Relaxed structures: KRuO3

Biaxial strain was applied to KRuO3 in the (0001) plane. Positive strain is tensile. Indices refer to the conventional cell of the ordered crystal (R-3). The atoms and the rest of the lattice relaxed, so that the only stress is the imposed one.

KRuO3 (R-3), relaxed in PBEsol (Quantum ESPRESSO):
{"group": "R-3", "cell": {"a": 5.367, "c": 17.232}, "sites": [["K", "6c", 0, 0, 0.137], ["O", "18f", 0.0031, 0.407, 0.9394], ["Ru", "6c", 0, 0, 0.3345]]}

KRuO3 (R-3), +1.5% biaxial strain in the (0001) plane, relaxed in r2SCAN (VASP):
{"group": "R-3", "cell": {"a": 5.454, "c": 17.076}, "sites": [["K", "6c", 0, 0, 0.1299], ["O", "18f", 0.0025, 0.5538, 0.9338], ["Ru", "6c", 0, 0, 0.3343]]}

KRuO3 (R-3), +1.5% biaxial strain in the (0001) plane, relaxed in PBEsol (Quantum ESPRESSO):
{"group": "R-3", "cell": {"a": 5.448, "c": 17.028}, "sites": [["K", "6c", 0, 0, 0.135], ["O", "18f", 0.0034, 0.5923, 0.9389], ["Ru", "6c", 0, 0, 0.3346]]}

KRuO3 (R-3), +3% biaxial strain in the (0001) plane, relaxed in r2SCAN (VASP):
{"group": "R-3", "cell": {"a": 5.534, "c": 16.96}, "sites": [["K", "6c", 0, 0, 0.1322], ["O", "18f", 0.0032, 0.5753, 0.9363], ["Ru", "6c", 0, 0, 0.3345]]}

KRuO3 (R-3), +3% biaxial strain in the (0001) plane, relaxed in PBEsol (Quantum ESPRESSO):
{"group": "R-3", "cell": {"a": 5.529, "c": 16.839}, "sites": [["K", "6c", 0, 0, 0.1332], ["O", "18f", 0.0038, 0.414, 0.9385], ["Ru", "6c", 0, 0, 0.3347]]}

KRuO3 (R-3), +4.5% biaxial strain in the (0001) plane, relaxed in r2SCAN (VASP):
{"group": "R-3", "cell": {"a": 5.615, "c": 16.799}, "sites": [["K", "6c", 0, 0, 0.1315], ["O", "18f", 0.0039, 0.4246, 0.9368], ["Ru", "6c", 0, 0, 0.3346]]}

KRuO3 (R-3), +4.5% biaxial strain in the (0001) plane, relaxed in PBEsol (Quantum ESPRESSO):
{"group": "R-3", "cell": {"a": 5.609, "c": 16.664}, "sites": [["K", "6c", 0, 0, 0.1317], ["O", "18f", 0.0043, 0.4157, 0.9382], ["Ru", "6c", 0, 0, 0.3347]]}

KRuO3 (R-3), +4.5% biaxial strain in the (0001) plane, other dimensions held, relaxed in r2SCAN (VASP):
{"group": "R-3", "cell": {"a": 5.615, "c": 17.251}, "sites": [["K", "6c", 0, 0, 0.132], ["O", "18f", 0.0039, 0.4225, 0.9385], ["Ru", "6c", 0, 0, 0.3345]]}

KRuO3 (R-3), +4.5% biaxial strain in the (0001) plane, other dimensions held, relaxed in PBEsol (Quantum ESPRESSO):
{"group": "R-3", "cell": {"a": 5.609, "c": 17.229}, "sites": [["K", "6c", 0, 0, 0.1313], ["O", "18f", 0.0041, 0.4147, 0.9401], ["Ru", "6c", 0, 0, 0.3345]]}
